Relaxed structures: LaRhSi2

In LaRhSi2, every Rh atom was replaced by Co or Ru. Each began in the structure of LaRhSi2, and the atoms and the lattice relaxed within its symmetry.

LaCoSi2 (Cmcm), relaxed in r2SCAN (VASP):
{"group": "Cmcm", "cell": {"a": 4.233, "b": 16.553, "c": 4.083}, "sites": [["Co", "4c", 0, 0.3185, 0.75], ["La", "4c", 0, 0.1087, 0.75], ["Si", "4c", 0, 0.2502, 0.25], ["Si", "4c", 0, 0.4563, 0.75]]}

LaCoSi2 (Cmcm), relaxed in PBEsol (VASP):
{"group": "Cmcm", "cell": {"a": 4.172, "b": 16.455, "c": 4.059}, "sites": [["Co", "4c", 0, 0.3188, 0.25], ["La", "4c", 0, 0.1086, 0.25], ["Si", "4c", 0, 0.25, 0.75], ["Si", "4c", 0, 0.4565, 0.25]]}

LaRuSi2 (Cmcm), unstable to distortion according to a learned potential, relaxed in r2SCAN (VASP):
{"group": "Cmcm", "cell": {"a": 4.397, "b": 17.177, "c": 4.115}, "sites": [["La", "4c", 0, 0.1067, 0.75], ["Ru", "4c", 0, 0.3204, 0.75], ["Si", "4c", 0, 0.2484, 0.25], ["Si", "4c", 0, 0.4594, 0.75]]}

LaRuSi2 (Cmcm), unstable to distortion according to a learned potential, relaxed in PBEsol (VASP):
{"group": "Cmcm", "cell": {"a": 4.324, "b": 17.096, "c": 4.091}, "sites": [["La", "4c", 0, 0.1065, 0.25], ["Ru", "4c", 0, 0.321, 0.25], ["Si", "4c", 0, 0.2479, 0.75], ["Si", "4c", 0, 0.4601, 0.25]]}

LaCoSi2 (Cmcm), held on the lattice of LaRhSi2, relaxed in r2SCAN (VASP):
{"group": "Cmcm", "cell": {"a": 4.334, "b": 16.962, "c": 4.203}, "sites": [["Co", "4c", 0, 0.3174, 0.75], ["La", "4c", 0, 0.1098, 0.75], ["Si", "4c", 0, 0.2506, 0.25], ["Si", "4c", 0, 0.4549, 0.75]]}

LaCoSi2 (Cmcm), held on the lattice of LaRhSi2, relaxed in PBEsol (VASP):
{"group": "Cmcm", "cell": {"a": 4.275, "b": 16.827, "c": 4.183}, "sites": [["Co", "4c", 0, 0.3175, 0.75], ["La", "4c", 0, 0.1096, 0.75], ["Si", "4c", 0, 0.2503, 0.25], ["Si", "4c", 0, 0.455, 0.75]]}
